Crystal record: TiWCN (P3m1)

This crystal was built from TiMoN2 (P3m1; itself made from MoN by substitution) by making a 2 + 2 superlattice of N and C (0001) planes, then replacing Mo by W.

Structure relaxed by PBE in the program VASP. Relaxed separately: the machine-learned potential PET-MAD-S 1.6.

Computing times, on virtual CPUs of a shared server
Method | k-points | One run
PBE (VASP) | 14×14×3 | 98 s on 2 CPUs
rSCAN (VASP) | 14×14×3 | 3.9 min on 2 CPUs
PET-MAD-S 1.6 | n/a | under 1 s on 1 CPU
One run is the wall time to compute the 8-atom cell from scratch, at fixed geometry with those k-points, plus any analysis of its bands, orbitals and charges, which differs between methods.

The density of states is a broadened average over interpolated bands, and can be 20% or more from the value at the Fermi level itself. The formation energy's elemental references include diamond-cubic C.

The crystal is trigonal (P3m1). Its primitive cell in fractional coordinates:
a, b, c = 2.934, 2.934, 11.139 Å; α, β, γ = 90°, 90°, 120°
C 0.6667 0.3333 0.3785
C 0.3333 0.6667 0.6255
N 0.3333 0.6667 0.8708
N 0.6667 0.3333 0.1265
Ti 0 0 0.2555
Ti 0 0 0.494
W 0 0 0.7453
W 0 0 0.0039

Formation energy (eV/atom): PBE gives −0.485, PET-MAD-S 1.6 gives −0.602
Volume per atom (Å³): PBE gives 10.38, PET-MAD-S 1.6 gives 10.29
Bulk modulus (GPa): PET-MAD-S 1.6 gives 285
Density of states at E_F (states/eV per atom): PBE gives 0.34

It has no band gap in PBE, and the states at the Fermi level are mainly Ti d and W d.

At 0 K, PET-MAD-S 1.6 finds it unstable, with imaginary vibration in a supercell of 32 atoms (down to 178i cm⁻¹).